Triclinic Nb3VS12 from first principles

Nb3VS12 was derived from NbS3 (P-1) by replacing 25% of the Nb by V in an ordered pattern.

rev-vdW-DF2: plane-wave DFT (VASP), gave the structure
HSE06+D3(BJ): hybrid DFT (VASP), at the rev-vdW-DF2 geometry
r2SCAN+D3(BJ): meta-GGA DFT (GPAW), at the rev-vdW-DF2 geometry

Computing times, on virtual CPUs of a shared Intel Xeon server
Method | k-points | One run
rev-vdW-DF2 (VASP) | 6×5×3 | not given
r2SCAN+D3(BJ) (GPAW) | 6×5×3 | 7.5 min on 8 CPUs
HSE06+D3(BJ) (VASP) | 3×3×2 | not given
One run is the wall time to compute the 16-atom cell from scratch, at fixed geometry with those k-points, plus any analysis of its bands, orbitals and charges, which differs between methods.

The formation energy's elemental references include the S8 molecule.

Property | Method and value
Band gap (eV) | rev-vdW-DF2 gives 0.13, HSE06+D3(BJ) gives 0.97, r2SCAN+D3(BJ) gives 0.29
Formation energy (eV/atom) | rev-vdW-DF2 gives −0.926
Volume per atom (Å³) | rev-vdW-DF2 gives 18.63

The crystal is triclinic (P1). Its primitive cell in POSCAR format:
Nb3VS12
1.0
4.9425 -0.0013 0.0102
-0.0018 6.6903 -0.0014
-1.1071 -0.0352 9.0136
S V Nb
12 1 3
Direct
0.025 0.6246 0.815
0.9759 0.3674 0.1899
0.0393 0.1345 0.837
0.9661 0.875 0.1672
0.2581 0.3589 0.5388
0.7399 0.6335 0.4539
0.2628 0.8919 0.5573
0.7343 0.1147 0.4344
0.3737 0.8759 0.1605
0.6309 0.1338 0.8475
0.3824 0.3667 0.1868
0.6141 0.6252 0.8157
0.2143 0.0962 0.3432
0.7842 0.9032 0.6547
0.2177 0.6465 0.3522
0.7815 0.352 0.6458